Tetragonal Cu3AsTe4 from first principles

This crystal was derived from Cu3SbSe4 (I-42m) by replacing Se by Te, then replacing Sb by As.

Structure relaxed by r2SCAN in the program VASP. Also run on that structure: the hybrid HSE06 (VASP). Relaxed separately: PBEsol (GPAW) and the machine-learned potential PET-MAD-S 1.6.

Computing times, on virtual CPUs of a shared Intel Xeon server
Method | k-points | One run
r2SCAN (VASP) | 9×9×9 | not given
r2SCAN (GPAW) | 9×9×9 | 5.4 min on 8 CPUs
PBEsol (GPAW) | 9×9×9 | 2.1 min on 8 CPUs
HSE06 (VASP) | 8×8×8 | not given
PET-MAD-S 1.6 | n/a | under 1 s on 1 CPU
One run is the wall time to compute the 8-atom cell from scratch, at fixed geometry with those k-points, plus any analysis of its bands, orbitals and charges, which differs between methods. HSE06 (VASP) takes its exact exchange from every second k-point along each axis.

HSE06 tends to make a metal's bands too wide and its moments too large, so a GGA is often nearer to measurement. The density of states is a broadened average over interpolated bands, and can be 20% or more from the value at the Fermi level itself.

The crystal is tetragonal (I-42m). Its primitive cell in extended XYZ format, in Å:
8
Lattice="-2.9914 2.9914 5.9218 2.9914 -2.9914 5.9218 2.9914 2.9914 -5.9218" pbc="T T T"
Cu 0 0 0
Cu 2.991 0 2.961
Cu 0 2.991 2.961
Te -1.554 1.554 7.482
Te 1.554 1.554 4.361
Te 1.554 -1.554 7.482
Te 1.437 1.437 -1.561
As 0 0 5.922

At 0 K, PET-MAD-S 1.6 finds no imaginary vibration in a supercell of 64 atoms.

Property | Method and value
Formation energy (eV/atom) | r2SCAN gives −0.074, PBEsol gives −0.008, PET-MAD-S 1.6 gives −0.076
Volume per atom (Å³) | r2SCAN gives 26.49, PBEsol gives 25.85, PET-MAD-S 1.6 gives 26.64
Bulk modulus (GPa) | PET-MAD-S 1.6 gives 53
Density of states at E_F (states/eV per atom) | r2SCAN gives 0.32, HSE06 gives 0.14, PBEsol gives 0.38

It has no band gap in r2SCAN, and the states at the Fermi level are mainly Te p and Cu d. It has none in HSE06 either.